Relaxed structures: CaSO4

Films of CaSO4 with (001) faces were cut to different thicknesses. Each has the bulk's composition, and bare surfaces. The in-plane lattice was held at the bulk's, and all atoms relaxed.

The (001) surface of CaSO4 (Cmcm), 3.5 Å film, relaxed in r2SCAN (VASP):
6
Lattice="4.6776 0.0082 0 -0.565 4.6434 0 0 0 15.3705" pbc="T T F"
O 1.232 1.393 6.496
S 0.66 0.747 7.685
O 3.844 0.848 7.685
Ca 2.612 2.954 7.685
O 0.371 3.919 7.685
O 1.232 1.393 8.875

The (001) surface of CaSO4 (Cmcm), 3.5 Å film, relaxed in PBEsol (GPAW):
6
Lattice="4.6729 -0.0036 0 -0.5761 4.6373 0 0 0 15.3705" pbc="T T F"
O 1.239 1.401 6.486
S 0.659 0.745 7.685
O 3.825 0.834 7.685
Ca 2.591 2.93 7.685
O 0.359 3.898 7.685
O 1.239 1.401 8.885

The (001) surface of CaSO4 (Cmcm), 3.5 Å film, relaxed in LDA (SIESTA):
6
Lattice="4.578 0.0174 0 -0.5437 4.5457 0 0 0 15.3705" pbc="T T F"
O 1.228 1.389 6.48
S 0.65 0.736 7.685
O 3.712 0.833 7.685
Ca 2.571 2.908 7.685
O 0.372 3.786 7.685
O 1.228 1.389 8.891

The (001) surface of CaSO4 (Cmcm), 7.0 Å film, relaxed in r2SCAN (VASP):
12
Lattice="4.6776 0.0082 0 -0.565 4.6434 0 0 0 18.872" pbc="T T F"
O 1.298 1.468 6.497
S 0.677 0.766 7.612
O 3.874 0.888 7.591
O 0.407 3.954 7.591
Ca 2.685 3.037 7.73
O 1.211 1.37 8.864
O 2.901 3.282 10.008
Ca 1.427 1.615 11.142
O 3.706 0.698 11.281
O 0.239 3.763 11.281
S 3.436 3.886 11.26
O 2.815 3.184 12.375

The (001) surface of CaSO4 (Cmcm), 7.0 Å film, relaxed in PBEsol (GPAW):
12
Lattice="4.6729 -0.0036 0 -0.5761 4.6373 0 0 0 18.872" pbc="T T F"
O 1.309 1.481 6.484
S 0.678 0.767 7.605
O 3.857 0.876 7.584
O 0.397 3.935 7.584
Ca 2.674 3.024 7.74
O 1.219 1.379 8.869
O 2.877 3.255 10.003
Ca 1.423 1.609 11.132
O 3.7 0.698 11.288
O 0.24 3.757 11.288
S 3.419 3.867 11.267
O 2.788 3.153 12.388

The (001) surface of CaSO4 (Cmcm), 7.0 Å film, relaxed in LDA (SIESTA):
12
Lattice="4.578 0.0174 0 -0.5437 4.5457 0 0 0 18.872" pbc="T T F"
O 1.271 1.438 6.51
S 0.649 0.735 7.646
O 3.726 0.857 7.634
O 0.394 3.803 7.634
Ca 2.627 2.972 7.756
O 1.2 1.357 8.901
O 2.835 3.206 9.971
Ca 1.407 1.591 11.116
O 3.64 0.76 11.238
O 0.308 3.706 11.238
S 3.385 3.828 11.226
O 2.763 3.125 12.363

The (001) surface of CaSO4 (Cmcm), 10.5 Å film, relaxed in LDA (SIESTA):
18
Lattice="4.578 0.0174 0 -0.5437 4.5457 0 0 0 22.3736" pbc="T T F"
O 1.25 1.414 6.541
S 0.632 0.715 7.685
O 3.708 0.835 7.673
O 0.375 3.782 7.673
Ca 2.605 2.947 7.772
O 1.185 1.34 8.935
O 2.823 3.193 10
O 3.653 0.784 11.187
Ca 1.403 1.587 11.187
O 0.33 3.721 11.187
S 3.423 3.872 11.187
O 2.823 3.193 12.374
O 1.185 1.34 13.438
Ca 2.605 2.947 14.601
S 0.632 0.715 14.689
O 3.708 0.835 14.701
O 0.375 3.782 14.701
O 1.25 1.414 15.833

The (001) surface of CaSO4 (Cmcm), 14.0 Å film, relaxed in r2SCAN (VASP):
24
Lattice="4.6776 0.0082 0 -0.565 4.6434 0 0 0 25.8752" pbc="T T F"
O 1.295 1.465 6.492
S 0.679 0.768 7.615
O 3.875 0.889 7.596
O 0.407 3.955 7.596
Ca 2.682 3.034 7.715
O 1.218 1.377 8.861
O 2.903 3.283 10.005
O 3.737 0.741 11.19
Ca 1.44 1.629 11.174
O 0.277 3.8 11.19
S 3.487 3.944 11.19
O 2.897 3.277 12.365
O 1.215 1.375 13.51
S 0.626 0.708 14.685
O 3.835 0.852 14.686
Ca 2.672 3.023 14.701
O 0.375 3.911 14.686
O 1.21 1.369 15.87
O 2.895 3.275 17.015
Ca 1.431 1.618 18.16
O 3.705 0.697 18.279
O 0.237 3.763 18.279
S 3.433 3.883 18.26
O 2.818 3.187 19.383

The (001) surface of CaSO4 (Cmcm), 14.0 Å film, relaxed in PBEsol (GPAW):
24
Lattice="4.6729 -0.0036 0 -0.5761 4.6373 0 0 0 25.8752" pbc="T T F"
O 1.307 1.479 6.477
S 0.681 0.77 7.605
O 3.858 0.877 7.584
O 0.398 3.937 7.584
Ca 2.67 3.02 7.719
O 1.225 1.385 8.864
O 2.879 3.256 9.998
O 3.733 0.744 11.189
Ca 1.435 1.623 11.17
O 0.281 3.797 11.189
S 3.472 3.927 11.191
O 2.874 3.251 12.374
O 1.223 1.383 13.501
S 0.625 0.707 14.684
O 3.815 0.837 14.686
Ca 2.662 3.011 14.705
O 0.363 3.889 14.686
O 1.218 1.378 15.877
O 2.872 3.248 17.011
Ca 1.426 1.613 18.156
O 3.699 0.697 18.291
O 0.238 3.756 18.291
S 3.416 3.863 18.27
O 2.789 3.155 19.398

The (001) surface of CaSO4 (Cmcm), 14.0 Å film, relaxed in LDA (SIESTA):
24
Lattice="4.578 0.0174 0 -0.5437 4.5457 0 0 0 25.8752" pbc="T T F"
O 1.273 1.44 6.564
S 0.655 0.741 7.707
O 3.73 0.861 7.695
O 0.397 3.808 7.695
Ca 2.629 2.973 7.799
O 1.207 1.365 8.958
O 2.843 3.215 10.028
O 3.67 0.802 11.222
Ca 1.423 1.609 11.205
O 0.347 3.741 11.222
S 3.438 3.888 11.222
O 2.837 3.209 12.404
O 1.197 1.354 13.471
S 0.596 0.675 14.653
O 3.688 0.822 14.653
Ca 2.612 2.954 14.671
O 0.364 3.761 14.653
O 1.192 1.348 15.847
O 2.827 3.198 16.917
Ca 1.406 1.59 18.076
O 3.637 0.755 18.18
O 0.304 3.702 18.18
S 3.379 3.822 18.168
O 2.761 3.123 19.311
